Relaxed structures: Sn2GeSeTe2

The amount of In in Sn2GeSeTe2 was varied, by putting it in place of one Sn atom (6-fold site) in cells of 24 and 12 atoms. In each cell the atoms and the lattice relaxed.

In substituting for Sn (6-fold site) in Sn2GeSeTe2 (P3m1), 12.5% In, relaxed in PBE (VASP):
{"group": "P3m1", "cell": {"a": 8.612, "c": 11.101}, "sites": [["Ge", "1c", "2/3", "1/3", 0.5053], ["Ge", "3d", 0.1665, 0.3331, 0.4996], ["In", "1a", 0, 0, 0.1732], ["Se", "1a", 0, 0, 0.6667], ["Se", "3d", 0.5003, 0.0007, 0.6681], ["Sn", "1b", "1/3", "2/3", 0.8111], ["Sn", "3d", 0.0029, 0.5014, 0.1565], ["Sn", "3d", 0.335, 0.1675, 0.7979], ["Te", "1b", "1/3", "2/3", 0.3649], ["Te", "1c", "2/3", "1/3", 0.002], ["Te", "3d", 0.1662, 0.3324, 0.0026], ["Te", "3d", 0.3349, 0.1674, 0.3675]]}

In substituting for Sn (6-fold site) in Sn2GeSeTe2 (P3m1), 25% In, relaxed in PBE (VASP):
12
Lattice="4.3061 0 0 -2.1531 3.7292 0 0 0 21.8731" pbc="T T T"
Te 0 0 0.001
In 2.153 1.243 1.764
Te 0 2.486 3.94
Ge 0 0 5.449
Se 2.153 1.243 7.29
Sn 0 2.486 8.778
Te 0 0 10.97
Sn 2.153 1.243 12.749
Te 0 2.486 14.925
Ge 0 0 16.476
Se 2.153 1.243 18.192
Sn 0 2.486 19.768
